Orthorhombic TmNiB4 from first principles

The starting structure is Materials Project mp-1190739.

Method
VASP relaxed the atoms and the lattice in PBE, with PBE PAW potentials (B, Ni_pv, Tm_3), a 520 eV cutoff, Gaussian smearing of 0.1 eV and 5×3×8 k-points along the computed cell's own vectors. The spins are collinear and spin–orbit coupling is left out, so no moment has an orbital part. An atom's moment is the part within a sphere round it, so the atoms' moments needn't add up to the cell's.

Computing times, on virtual CPUs of a shared server
Method | k-points | Work | Runs | Total CPU time
PBE (VASP) | 5×3×8 | 1 cell of 24 atoms, relaxed | 4 | 2 h
A total includes any relaxation, mostly from another method's geometry, and further runs for band edges, spin states, other properties or references, whose cells and meshes can differ.

The 4f electrons of Tm are frozen in the core, as in Tm³⁺, so no computed moment includes theirs. By Hund's rules the free ion has 7 μB, from spin and orbit together, and a crystal's field can lower that. The PBE formation energy is against the pure elements, each relaxed by the same method, and has no fitted corrections. In a test on known compounds, such values lay typically 0.05 eV per atom from measured enthalpies, and over 0.18 in one case of ten. It doesn't show whether the crystal is stable against other compounds.

Results
Net spin moment of the 24-atom cell, without the 4f electrons of Tm: PBE gives 0.00 μB
Formation energy: PBE gives −0.562 eV/atom
Volume: PBE gives 9.40 Å³ per atom

In PBE the state given has no atom with a moment of 0.1 μB or more, and no gap or one of under 0.1 eV. Its spins started with sizes of 1.5 μB on Ni. The crystal was first relaxed from a start with parallel spins, and two other patterns of signs were then tried at that geometry. Both ended with much the same moments as the first. An order that wasn't tried may lie lower. The relaxation kept the symmetry of the atoms and their starting spins. Any distortions of under 0.02 Å were then averaged out.

Structure
The crystal is orthorhombic (Pbam). Its 24-atom cell in POSCAR format:
TmNiB4
1.0
5.8629 0 0
0 11.3801 0
0 0 3.3817
B Ni Tm
16 4 4
Direct
0.7853 0.1854 0.5
0.2147 0.8146 0.5
0.2853 0.3146 0.5
0.7147 0.6854 0.5
0.8633 0.0331 0.5
0.1367 0.9669 0.5
0.3633 0.4669 0.5
0.6367 0.5331 0.5
0.8864 0.4526 0.5
0.1136 0.5474 0.5
0.3864 0.0474 0.5
0.6136 0.9526 0.5
0.9785 0.3083 0.5
0.0215 0.6917 0.5
0.4785 0.1917 0.5
0.5215 0.8083 0.5
0.6341 0.0886 0
0.3659 0.9114 0
0.1341 0.4114 0
0.8659 0.5886 0
0.6272 0.3497 0
0.3728 0.6503 0
0.1272 0.1503 0
0.8728 0.8497 0

Spin moments in μB, without the 4f electrons of Tm, in the same order of atoms:
PBE: 0.00 0.00 0.00 0.00 0.00 0.00 0.00 0.00 0.00 0.00 0.00 0.00 0.00 0.00 0.00 0.00 0.00 0.00 0.00 0.00 0.00 0.00 0.00 0.00